Y2Ag2Ga3 (C2/m)

This crystal was built from Y2Ag2Al3 (C2/m) by replacing Al by Ga.

Method
The geometry is from r2SCAN (500 eV cutoff) under symmetry constraints. Values from PBEsol and the machine-learned potential PET-OMat-S follow a separate relaxation.

Computing times, on virtual CPUs of a shared AMD EPYC server
Method | k-points | One run
r2SCAN | 9×9×6 | 1.9 min on 1 CPU
PBEsol | 9×9×6 | 69 s on 1 CPU
r2SCAN+rVV10 | 9×9×6 | 66 s on 1 CPU
HSE06 | 7×7×5 | 66 s on 6 CPUs
PET-OMat-S | n/a | under 1 s on 1 CPU
One run is the wall time to compute the 7-atom cell from scratch, at fixed geometry with those k-points, plus any analysis of its bands, orbitals and charges, which differs between methods.

The density of states is a broadened average over interpolated bands, and can be 20% or more from the value at the Fermi level itself.

Structure
The crystal is monoclinic (C2/m). Its primitive cell in POSCAR format:
Y2Ag2Ga3
1.0
5.3232 -2.1949 0.0551
5.3232 2.1949 0.0551
-2.8238 0 5.995
Ga Y Ag
3 2 2
Direct
0 0 0
0.0932 0.0932 0.429
0.9068 0.9068 0.571
0.3506 0.3506 0.2281
0.6494 0.6494 0.7719
0.3512 0.3512 0.7511
0.6488 0.6488 0.2489

Stability
At 0 K, PET-OMat-S finds no imaginary vibration in a supercell of 56 atoms.

Properties
Formation energy (eV/atom): r2SCAN gives −0.490, PBEsol gives −0.496, PET-OMat-S gives −0.445
Volume per atom (Å³): r2SCAN gives 20.11, PBEsol gives 19.55, PET-OMat-S gives 20.60
Bulk modulus (GPa): PET-OMat-S gives 74
Density of states at E_F (states/eV per atom): r2SCAN gives 0.37, PBEsol gives 0.43

It has no band gap in r2SCAN, and the states at the Fermi level are mainly Y d and Ga p. It has none in HSE06 either.